Trigonal LaYB6C6 from first principles

LaYB6C6 was modelled from LaB3C3 (R3m; itself made from LaB6 by substitution) by replacing 50% of the La by Y in an ordered pattern.

How was it computed?
Structure relaxed by PBEsol in the program Quantum ESPRESSO.

Computing times, on virtual CPUs of a shared server
Method | k-points | One run
PBEsol (Quantum ESPRESSO) | 7×7×7 | 2.4 min on 4 CPUs
r2SCAN (GPAW) | 7×7×7 | not given
One run is the wall time to compute the 14-atom cell from scratch, at fixed geometry with those k-points, plus any analysis of its bands, orbitals and charges, which differs between methods.

A machine-learned potential finds that this structure, once disturbed, distorts and gains at least 12 meV per atom. The density of states is a broadened average over interpolated bands, and can be 20% or more from the value at the Fermi level itself. The formation energy's elemental references include diamond-cubic C.

Where are the atoms?
{"space_group": "R3m (No. 160, hexagonal axes)", "abc_angstrom": [6.133, 6.133, 12.46], "angles": [90, 90, 120], "sites": [["B", "9b", 0.4295, 0.2147, 0.1115], ["B", "9b", 0.1125, 0.2249, 0.2812], ["C", "9b", 0.5239, 0.0478, 0.0497], ["C", "9b", 0.2896, 0.1448, 0.2178], ["Y", "3a", 0, 0, 0.0043], ["La", "3a", 0, 0, 0.5151]]}

What does the calculation predict?
Property | PBEsol
Formation energy (eV/atom) | −0.078
Volume per atom (Å³) | 9.66
Density of states within 0.4 eV of E_F (states/eV per atom) | 0.20

It has no band gap in PBEsol. The machine-learned potential SevenNet-l3i5 has no result, as it relaxes the crystal to another structure.